Relaxed structures: GeTe2

In GeTe2, every Ge atom was replaced by Si, Ti or Sn. Each began in the structure of GeTe2, and the atoms and the lattice relaxed within its symmetry.

GeTe2 (Fdd2), relaxed in LDA (CP2K):
{"group": "Fdd2", "cell": {"a": 13.126, "b": 25.223, "c": 7.462}, "sites": [["Ge", "8a", 0, 0, 0.9962], ["Ge", "16b", 0.117, 0.3584, 0.5099], ["Te", "16b", 0.0465, 0.4248, 0.2724], ["Te", "16b", 0.0531, 0.3693, 0.836], ["Te", "16b", 0.0749, 0.264, 0.4025]]}

SiTe2 (Fdd2), relaxed in r2SCAN (our DFT code):
{"group": "Fdd2", "cell": {"a": 12.226, "b": 25.453, "c": 9.17}, "sites": [["Si", "8a", 0, 0, 0.018], ["Si", "16b", 0.1183, 0.1116, 0.2474], ["Te", "16b", 0.0352, 0.4269, 0.3364], ["Te", "16b", 0.0782, 0.2708, 0.4112], ["Te", "16b", 0.0843, 0.3707, 0.7648]]}

SiTe2 (Fdd2), relaxed in PBEsol (our DFT code):
{"group": "Fdd2", "cell": {"a": 12.029, "b": 25.009, "c": 8.907}, "sites": [["Si", "8a", 0, 0, 0.0184], ["Si", "16b", 0.1243, 0.1098, 0.2471], ["Te", "16b", 0.0308, 0.4262, 0.3286], ["Te", "16b", 0.0721, 0.2672, 0.4124], ["Te", "16b", 0.0798, 0.371, 0.7715]]}

TiTe2 (Fdd2), relaxed in r2SCAN (our DFT code):
{"group": "Fdd2", "cell": {"a": 11.175, "b": 26.076, "c": 7.431}, "sites": [["Te", "16b", 0.0345, 0.2914, 0.4936], ["Te", "16b", 0.0488, 0.067, 0.8322], ["Te", "16b", 0.1223, 0.4136, 0.7483], ["Ti", "8a", 0, 0, 0.1172], ["Ti", "16b", 0.0868, 0.1291, 0.136]]}

TiTe2 (Fdd2), relaxed in PBEsol (our DFT code):
{"group": "Fdd2", "cell": {"a": 10.835, "b": 25.664, "c": 7.095}, "sites": [["Te", "16b", 0.0277, 0.2898, 0.4972], ["Te", "16b", 0.0555, 0.0655, 0.8177], ["Te", "16b", 0.1213, 0.4133, 0.7579], ["Ti", "8a", 0, 0, 0.1184], ["Ti", "16b", 0.0947, 0.1284, 0.1368]]}

TiTe2 (Fdd2), relaxed in LDA (CP2K):
{"group": "Fdd2", "cell": {"a": 10.844, "b": 25.604, "c": 7.03}, "sites": [["Te", "16b", 0.0293, 0.2902, 0.4974], ["Te", "16b", 0.0535, 0.0659, 0.8163], ["Te", "16b", 0.1204, 0.4137, 0.759], ["Ti", "8a", 0, 0, 0.1177], ["Ti", "16b", 0.0937, 0.1285, 0.1372]]}

SnTe2 (Fdd2), relaxed in r2SCAN (our DFT code):
{"group": "Fdd2", "cell": {"a": 14.363, "b": 27.183, "c": 8.142}, "sites": [["Sn", "8a", 0, 0, 0.9924], ["Sn", "16b", 0.1172, 0.3597, 0.5094], ["Te", "16b", 0.0409, 0.4232, 0.2785], ["Te", "16b", 0.0515, 0.3699, 0.8274], ["Te", "16b", 0.0832, 0.2645, 0.4073]]}

SnTe2 (Fdd2), relaxed in PBEsol (our DFT code):
{"group": "Fdd2", "cell": {"a": 14.076, "b": 26.466, "c": 7.78}, "sites": [["Sn", "8a", 0, 0, 0.9894], ["Sn", "16b", 0.1053, 0.3545, 0.5072], ["Te", "16b", 0.0242, 0.4191, 0.2655], ["Te", "16b", 0.0386, 0.3664, 0.8416], ["Te", "16b", 0.0764, 0.2548, 0.4098]]}

SnTe2 (Fdd2), relaxed in LDA (CP2K):
{"group": "Fdd2", "cell": {"a": 13.847, "b": 26.373, "c": 7.721}, "sites": [["Sn", "8a", 0, 0, 0.9914], ["Sn", "16b", 0.1055, 0.3549, 0.5074], ["Te", "16b", 0.0295, 0.4208, 0.2643], ["Te", "16b", 0.04, 0.3666, 0.8419], ["Te", "16b", 0.0741, 0.2562, 0.4095]]}

SnTe2 (Fdd2), held on the lattice of GeTe2, relaxed in r2SCAN (our DFT code):
{"group": "Fdd2", "cell": {"a": 13.579, "b": 25.948, "c": 7.811}, "sites": [["Sn", "8a", 0, 0, 0.0096], ["Sn", "16b", 0.061, 0.1637, 0.9853], ["Te", "16b", 0.0637, 0.0726, 0.7745], ["Te", "16b", 0.0831, 0.2134, 0.4397], ["Te", "16b", 0.0942, 0.1138, 0.3144]]}

SnTe2 (Fdd2), held on the lattice of GeTe2, relaxed in PBEsol (our DFT code):
{"group": "Fdd2", "cell": {"a": 13.358, "b": 25.348, "c": 7.494}, "sites": [["Sn", "8a", 0, 0, 0.0426], ["Sn", "16b", 0.0637, 0.1662, 0.9791], ["Te", "16b", 0.0573, 0.0702, 0.765], ["Te", "16b", 0.0603, 0.2138, 0.439], ["Te", "16b", 0.0913, 0.1104, 0.3143]]}

SnTe2 (Fdd2), held on the lattice of GeTe2, relaxed in LDA (CP2K):
{"group": "Fdd2", "cell": {"a": 13.154, "b": 25.223, "c": 7.451}, "sites": [["Sn", "8a", 0, 0, 0.0464], ["Sn", "16b", 0.0578, 0.1652, 0.9782], ["Te", "16b", 0.0539, 0.07, 0.7637], ["Te", "16b", 0.056, 0.2157, 0.4407], ["Te", "16b", 0.0854, 0.11, 0.3129]]}
